Relaxed structures: HfO2

One point defect at a time was put into HfO2: O vacancy (3-fold site); O vacancy (4-fold site); Hf vacancy. The perfect cell has 24 atoms. Its lattice was held, and the atoms relaxed.

A neutral O vacancy (3-fold site) in HfO2 (Pca21), 24-atom cell, relaxed in r2SCAN:
23
Lattice="0 5.0305 5.0597 0 -5.0305 5.0597 5.2471 5.0305 0" pbc="T T T"
Hf 0.164 1.334 1.196
Hf 2.796 3.672 1.215
O 4.573 4.684 1.92
O 3.842 2.325 2.483
O 1.21 2.642 2.476
Hf 5.099 3.709 3.738
Hf 2.459 1.337 3.751
O 3.326 -0.354 4.466
O 0.708 0.366 4.469
O 3.332 4.683 4.463
O 1.408 -2.3 5.003
O 4.043 2.343 5.013
O 1.405 2.725 5.008
O 4.041 7.353 5.014
Hf 0.178 1.348 6.285
Hf 2.78 3.701 6.285
O 1.909 0.317 7.011
O 4.504 4.702 6.999
O 3.823 2.327 7.546
O 1.228 2.719 7.53
Hf 2.455 1.337 8.833
Hf 5.075 3.673 8.799
O 0.688 0.352 9.508

A neutral O vacancy (3-fold site) in HfO2 (Pca21), 24-atom cell, relaxed in PBE:
23
Lattice="0 5.0691 5.1014 0 -5.0691 5.1014 5.294 5.0691 0" pbc="T T T"
Hf 0.163 1.34 1.199
Hf 2.82 3.701 1.22
O 4.609 4.731 1.945
O 3.861 2.35 2.498
O 1.204 2.652 2.492
Hf 2.48 1.344 3.777
Hf 5.15 3.744 3.761
O 3.362 -0.345 4.515
O 0.722 0.361 4.517
O 3.371 4.73 4.513
O 1.433 -2.323 5.036
O 4.095 2.37 5.05
O 1.432 2.739 5.042
O 4.09 7.417 5.051
Hf 0.179 1.354 6.334
Hf 2.807 3.727 6.332
O 1.918 0.306 7.081
O 4.532 4.749 7.069
O 3.841 2.351 7.604
O 1.227 2.733 7.582
Hf 2.476 1.341 8.905
Hf 5.119 3.702 8.868
O 0.702 0.342 9.599

A neutral O vacancy (4-fold site) in HfO2 (Pca21), 24-atom cell, relaxed in r2SCAN:
23
Lattice="0 5.0305 5.0597 0 -5.0305 5.0597 5.2471 5.0305 0" pbc="T T T"
Hf 0.173 1.341 1.218
Hf 2.784 3.669 1.261
O 1.945 0.37 1.907
O 4.555 4.649 1.908
O 1.224 2.711 2.485
Hf 2.479 1.359 3.737
Hf 5.062 3.687 3.728
O 3.323 -0.358 4.44
O 0.693 0.381 4.411
O 3.335 4.698 4.482
O 1.392 -2.322 5.019
O 4.028 2.298 4.957
O 1.418 2.717 5.015
O 4.018 7.352 5.083
Hf 0.203 1.318 6.256
Hf 2.792 3.699 6.273
O 1.94 0.354 7.003
O 4.545 4.698 7.007
O 3.84 2.32 7.546
O 1.179 2.694 7.544
Hf 2.44 1.347 8.824
Hf 5.061 3.686 8.836
O 0.71 0.338 9.532

A neutral O vacancy (4-fold site) in HfO2 (Pca21), 24-atom cell, relaxed in PBE:
23
Lattice="0 5.0691 5.1014 0 -5.0691 5.1014 5.294 5.0691 0" pbc="T T T"
Hf 0.176 1.349 1.223
Hf 2.808 3.699 1.269
O 1.958 0.365 1.932
O 4.588 4.694 1.932
O 1.226 2.728 2.499
Hf 2.5 1.367 3.768
Hf 5.105 3.717 3.752
O 3.36 -0.351 4.486
O 0.704 0.376 4.454
O 3.37 4.743 4.527
O 4.075 2.319 4.987
O 1.417 -2.347 5.055
O 1.443 2.732 5.052
O 4.065 7.416 5.122
Hf 0.205 1.324 6.302
Hf 2.818 3.734 6.319
O 1.951 0.347 7.069
O 4.578 4.746 7.075
O 3.861 2.346 7.601
O 1.175 2.706 7.602
Hf 2.459 1.354 8.892
Hf 5.102 3.719 8.906
O 0.724 0.33 9.621

A neutral Hf vacancy in HfO2 (Pca21), 24-atom cell, spin-polarized, relaxed in r2SCAN:
23
Lattice="0 5.0305 5.0597 0 -5.0305 5.0597 5.2471 5.0305 0" pbc="T T T"
Hf 2.789 3.591 1.295
O 2.18 0.346 1.966
O 4.671 4.556 1.982
O 3.89 2.276 2.529
O 1.382 2.862 2.588
Hf 2.364 1.434 3.797
Hf 5.081 3.612 3.928
O 3.267 4.647 4.426
O 3.41 -0.279 4.534
O 0.713 0.347 4.499
O 1.475 -2.24 4.991
O 3.845 2.265 5.011
O 1.253 2.752 5.061
O 4.011 7.325 5.103
Hf 2.761 3.543 6.28
Hf 0.152 1.335 6.391
O 4.499 4.577 6.808
O 2.022 0.426 6.956
O 1.175 2.815 7.554
O 3.723 2.399 7.686
Hf 5.056 3.554 8.706
O 0.6 0.471 8.751
Hf 2.475 1.383 8.894

A neutral Hf vacancy in HfO2 (Pca21), 24-atom cell, spin-polarized, relaxed in PBE:
23
Lattice="0 5.0691 5.1014 0 -5.0691 5.1014 5.294 5.0691 0" pbc="T T T"
Hf 2.79 3.631 1.249
O 2.3 0.365 2.022
O 4.579 4.464 2.069
O 3.956 2.331 2.529
O 1.407 2.895 2.625
Hf 2.421 1.395 3.844
Hf 5.131 3.655 3.97
O 0.727 0.35 4.539
O 3.292 4.724 4.515
O 3.453 -0.31 4.554
O 1.446 -2.314 5.032
O 3.867 2.36 5.03
O 1.257 2.779 5.115
O 4.032 7.351 5.128
Hf 2.769 3.595 6.343
Hf 0.171 1.378 6.436
O 4.547 4.633 6.858
O 2.029 0.436 6.964
O 1.224 2.822 7.639
O 3.774 2.422 7.722
O 0.619 0.454 8.799
Hf 5.077 3.594 8.81
Hf 2.486 1.401 8.929
